RbFeTi3O8 (Cm)

The starting structure is Materials Project mp-1219542.

VASP relaxed the atoms and the lattice in PBE+U, with PBE PAW potentials (O, Ti_pv, Fe_pv, Rb_sv), a 520 eV cutoff, Gaussian smearing of 0.05 eV, U = 5.3 eV on Fe d and 4×3×3 k-points along the computed cell's own vectors. r2SCAN was run once at that geometry, with no U, from the same starting spins. The spins are collinear and spin–orbit coupling is left out, so no moment has an orbital part. An atom's moment is the part within a sphere round it, so the atoms' moments needn't add up to the cell's. In a test, such moments on V to Ni lay typically 0.2 to 0.4 μB from measured ordered moments. In a test, a search of spin orders like the one below ended with antiparallel spins for three in four known antiferromagnets, and with parallel ones for seven in eight ferromagnets.

Computing times, on virtual CPUs of a shared server
Method | k-points | Work | Runs | Total CPU time
PBE+U (VASP) | 4×3×3 | 1 cell of 26 atoms, relaxed | 8 | 6.8 h
r2SCAN (VASP) | 4×3×3 | 1 cell of 26 atoms, fixed geometry | 1 | 59 min
A total includes any relaxation, mostly from another method's geometry, and further runs for band edges, spin states, other properties or references, whose cells and meshes can differ.

The PBE+U formation energy is against the pure elements, each relaxed by the same method but with no U on Fe. It includes the fitted corrections of Wang et al. (2021) that the Materials Project uses: −0.687 eV for each O and −2.256 eV for each Fe. In a test on known compounds, such values lay typically 0.05 eV per atom from measured enthalpies, and over 0.18 in one case of ten. It doesn't show whether the crystal is stable against other compounds.

Net spin moment of the 26-atom cell: PBE+U gives 0.00 μB, r2SCAN gives 0.00 μB
Formation energy: PBE+U gives −2.999 eV/atom
Volume: PBE+U gives 12.25 Å³ per atom

In PBE+U the state given has antiparallel spins that cancel, and a gap at the computed k-points. Its spins started with sizes of 5 μB on Fe. The cell was doubled to hold this order. The crystal was first relaxed from a start with parallel spins, and two other patterns of signs were then tried at that geometry. The lower lay 7 meV per atom of Fe below the first state, so it was relaxed in its turn and is the one given. The first had parallel spins, with a net moment of 10.00 μB for this cell. So small a difference leaves the true order open. The relaxation kept the symmetry of the atoms and their starting spins. Any distortions of under 0.02 Å were then averaged out.

The crystal is monoclinic (Cm). Its 26-atom cell in JSON:
{"lattice_angstrom": [[0.0, -6.0448, 0.0], [-7.2251, 1.5112, -0.0173], [-0.0264, 1.5112, -7.2954]], "species": ["O", "O", "O", "O", "O", "O", "O", "O", "O", "O", "O", "O", "O", "O", "O", "O", "Ti", "Ti", "Ti", "Ti", "Ti", "Ti", "Fe", "Fe", "Rb", "Rb"], "fractional": [[0.1671, 0.3733, 0.2951], [0.334, 0.6325, 0.7033], [0.4783, 0.2892, 0.6241], [0.0203, 0.7076, 0.3737], [0.1752, 0.6429, 0.0581], [0.3299, 0.3611, 0.9583], [0.3534, 0.0517, 0.3618], [0.1463, 0.9495, 0.6356], [0.6671, 0.3733, 0.2951], [0.834, 0.6325, 0.7033], [0.9783, 0.2892, 0.6241], [0.5203, 0.7076, 0.3737], [0.6752, 0.6429, 0.0581], [0.8299, 0.3611, 0.9583], [0.8534, 0.0517, 0.3618], [0.6463, 0.9495, 0.6356], [0.4212, 0.5105, 0.1742], [0.3307, 0.8088, 0.5141], [0.1677, 0.183, 0.488], [0.9212, 0.5105, 0.1742], [0.8307, 0.8088, 0.5141], [0.6677, 0.183, 0.488], [0.0754, 0.4873, 0.8143], [0.5754, 0.4873, 0.8143], [0.0005, 0.0026, 0.9993], [0.5005, 0.0026, 0.9993]]}

Spin moments in μB, in the same order of atoms:
PBE+U: 0.00 0.00 −0.06 0.00 0.08 0.00 0.00 0.00 0.00 0.00 0.06 0.00 −0.08 0.00 0.00 0.00 0.00 0.00 0.00 0.00 0.00 0.00 4.28 −4.28 0.00 0.00
r2SCAN: 0.00 0.00 −0.08 0.00 0.10 0.00 0.00 0.00 0.00 0.00 0.08 0.00 −0.10 0.00 0.00 0.00 0.00 0.00 0.00 0.00 0.00 0.00 4.10 −4.10 0.00 0.00